Au2PBi (I-42d)

Au2PBi was built from In2PBi (I-42d) by replacing In by Au.

How was it computed?
We optimised the atoms and lattice with plane-wave r2SCAN in VASP, keeping the symmetry. For comparison we relaxed it with PBEsol (GPAW) and the machine-learned potential PET-OMAD-S.

Computing times, on virtual CPUs of a shared Intel Xeon server
Method | k-points | One run
r2SCAN (VASP) | 8×8×8 | not given
r2SCAN (GPAW) | 8×8×8 | 8.8 min on 8 CPUs
PBEsol (GPAW) | 8×8×8 | 3.6 min on 4 CPUs
SCAN+rVV10 (VASP) | 8×8×8 | not given
HSE06 (VASP) | 4×4×4 | not given
PET-OMAD-S | n/a | under 1 s on 1 CPU
One run is the wall time to compute the 8-atom cell from scratch, at fixed geometry with those k-points, plus any analysis of its bands, orbitals and charges, which differs between methods.

The cell's proportions changed by 54% as it relaxed. The formation energy's elemental references include orthorhombic P. The density of states is a broadened average over interpolated bands, and can be 20% or more from the value at the Fermi level itself.

What does the calculation predict?
Property | Method and value
Formation energy (eV/atom) | r2SCAN gives 0.089, PBEsol gives 0.088, PET-OMAD-S gives 0.077
Volume per atom (Å³) | r2SCAN gives 23.89, PBEsol gives 23.39, PET-OMAD-S gives 23.16
Bulk modulus (GPa) | PET-OMAD-S gives 82
Density of states at E_F (states/eV per atom) | r2SCAN gives 0.47, PBEsol gives 0.48

It has no band gap in r2SCAN, and the states at the Fermi level are mainly Bi p and Au d.

What is known of its stability?
At 0 K, PET-OMAD-S finds no imaginary vibration in a supercell of 64 atoms. In r2SCAN it is unstable against its elements.

Where are the atoms?
Tetragonal, I-42d (No. 122), with a = 5.064 Å, c = 14.905 Å
P 4b (0, 0, 1/2)
Au 8d (1/4, 0.142, 0.3750)
Bi 4a (0, 0, 0)